Tetragonal Na2NiCoAs2 from first principles

Na2NiCoAs2 was derived from Na2MnCoAs2 (P-4m2; itself made from NaFeAs by substitution) by replacing Mn by Ni.

Method
Structure relaxed by PBE in the program VASP. Relaxed separately: the machine-learned potential PET-OMat-S.

Computing times, on virtual CPUs of a shared server
Method | k-points | One run
PBE (VASP) | 10×10×6 | 3.4 min on 2 CPUs
PET-OMat-S | n/a | under 1 s on 1 CPU
One run is the wall time to compute the 6-atom cell from scratch, at fixed geometry with those k-points, plus any analysis of its bands, orbitals and charges, which differs between methods.

The density of states is a broadened average over interpolated bands, and can be 20% or more from the value at the Fermi level itself. Bulk Na2NiCoAs2 was computed with parallel spins. At its relaxed geometry under PBE, the lower of two antiparallel starts ends within 15 meV per magnetic atom, so the true order is left open.

Structure
The crystal is tetragonal, P-4m2 (No. 115), with a = 3.965 Å, c = 6.919 Å. Its sites are Na 2g (0, 1/2, 0.346); Ni 1b (1/2, 1/2, 0); Co 1a (0, 0, 0); As 2g (1/2, 0, 0.191).

Properties
Property | Method and value
Formation energy (eV/atom) | PBE gives −0.344, PET-OMat-S gives −0.349
Spin moment per atom (μB) | PBE gives 0.28
Volume per atom (Å³) | PBE gives 18.13, PET-OMat-S gives 18.11
Bulk modulus (GPa) | PET-OMat-S gives 43
Density of states at E_F (states/eV per atom) | PBE gives 0.67

It has no band gap in PBE, and the states at the Fermi level are mainly Co d and Ni d.

Stability
At 0 K, PET-OMat-S finds no imaginary vibration in a supercell of 48 atoms.